Relaxed structures: V2CN

In V2CN, one V atom in 16 (next to 4 C and 2 N) was replaced by Ta or W. All runs used one cell of 32 atoms, in which the atoms and the lattice relaxed.

Ta substituting for V (next to 4 C and 2 N) in V2CN (P4/mmm), 1 in 16, relaxed in r2SCAN (VASP):
{"group": "I4/mmm", "cell": {"a": 8.305, "c": 8.309}, "sites": [["C", "8i", 0, 0.2557, 0], ["C", "8j", 0, 0.2497, 0.5], ["N", "4d", 0, 0.5, 0.25], ["N", "4e", 0, 0, 0.2545], ["N", "8f", 0.25, 0.25, 0.25], ["Ta", "2a", 0, 0, 0], ["V", "2b", 0, 0, 0.5], ["V", "4c", 0, 0.5, 0], ["V", "8h", 0.2446, 0.2446, 0.5], ["V", "16n", 0, 0.2568, 0.2556]]}

Ta substituting for V (next to 4 C and 2 N) in V2CN (P4/mmm), 1 in 16, relaxed in PBE (VASP):
{"group": "I4/mmm", "cell": {"a": 8.329, "c": 8.333}, "sites": [["C", "8i", 0, 0.2559, 0], ["C", "8j", 0, 0.2497, 0.5], ["N", "4d", 0, 0.5, 0.25], ["N", "4e", 0, 0, 0.2547], ["N", "8f", 0.25, 0.25, 0.25], ["Ta", "2a", 0, 0, 0], ["V", "2b", 0, 0, 0.5], ["V", "4c", 0, 0.5, 0], ["V", "8h", 0.2453, 0.2453, 0.5], ["V", "16n", 0, 0.2564, 0.2546]]}

W substituting for V (next to 4 C and 2 N) in V2CN (P4/mmm), 1 in 16, relaxed in r2SCAN (VASP):
{"group": "I4/mmm", "cell": {"a": 8.282, "c": 8.302}, "sites": [["C", "8i", 0, 0.2539, 0], ["C", "8j", 0, 0.2498, 0.5], ["N", "4d", 0, 0.5, 0.25], ["N", "4e", 0, 0, 0.2537], ["N", "8f", 0.25, 0.25, 0.25], ["V", "2b", 0, 0, 0.5], ["V", "4c", 0, 0.5, 0], ["V", "8h", 0.246, 0.246, 0.5], ["V", "16n", 0, 0.2547, 0.2539], ["W", "2a", 0, 0, 0]]}

W substituting for V (next to 4 C and 2 N) in V2CN (P4/mmm), 1 in 16, relaxed in PBE (VASP):
{"group": "I4/mmm", "cell": {"a": 8.306, "c": 8.327}, "sites": [["C", "8i", 0, 0.2541, 0], ["C", "8j", 0, 0.2499, 0.5], ["N", "4d", 0, 0.5, 0.25], ["N", "4e", 0, 0, 0.2537], ["N", "8f", 0.25, 0.25, 0.25], ["V", "2b", 0, 0, 0.5], ["V", "4c", 0, 0.5, 0], ["V", "8h", 0.2465, 0.2465, 0.5], ["V", "16n", 0, 0.2546, 0.2535], ["W", "2a", 0, 0, 0]]}
